Relaxed structures: LiCa2Tl

In LiCa2Tl, one Tl atom in 8 was replaced by Mg, Zn or Ge. All runs used one cell of 32 atoms, in which the atoms and the lattice relaxed.

LiCa2Tl (Fm-3m), relaxed in PBEsol (VASP):
{"group": "Fm-3m", "cell": {"a": 7.611}, "sites": [["Ca", "8c", 0.25, 0.25, 0.25], ["Li", "4b", 0, 0, 0.5], ["Tl", "4a", 0, 0, 0]]}

Mg substituting for Tl in LiCa2Tl (Fm-3m), 1 in 8, relaxed in PBEsol (VASP):
{"group": "Fm-3m", "cell": {"a": 15.293}, "sites": [["Ca", "32f", 0.1247, 0.1247, 0.3753], ["Ca", "32f", 0.1283, 0.1283, 0.1283], ["Li", "8c", 0.25, 0.25, 0.25], ["Li", "24e", 0, 0, 0.249], ["Mg", "4a", 0, 0, 0], ["Tl", "4b", 0, 0, 0.5], ["Tl", "24d", 0, 0.25, 0.25]]}

Zn substituting for Tl in LiCa2Tl (Fm-3m), 1 in 8, relaxed in PBEsol (VASP):
{"group": "Fm-3m", "cell": {"a": 15.19}, "sites": [["Ca", "32f", 0.1236, 0.1236, 0.1236], ["Ca", "32f", 0.1259, 0.1259, 0.3741], ["Li", "8c", 0.25, 0.25, 0.25], ["Li", "24e", 0, 0, 0.254], ["Tl", "4b", 0, 0, 0.5], ["Tl", "24d", 0, 0.25, 0.25], ["Zn", "4a", 0, 0, 0]]}

Ge substituting for Tl in LiCa2Tl (Fm-3m), 1 in 8, relaxed in PBEsol (VASP):
{"group": "Fm-3m", "cell": {"a": 15.133}, "sites": [["Ca", "32f", 0.1225, 0.1225, 0.1225], ["Ca", "32f", 0.1259, 0.1259, 0.3741], ["Ge", "4a", 0, 0, 0], ["Li", "8c", 0.25, 0.25, 0.25], ["Li", "24e", 0, 0, 0.2571], ["Tl", "4b", 0, 0, 0.5], ["Tl", "24d", 0, 0.25, 0.25]]}
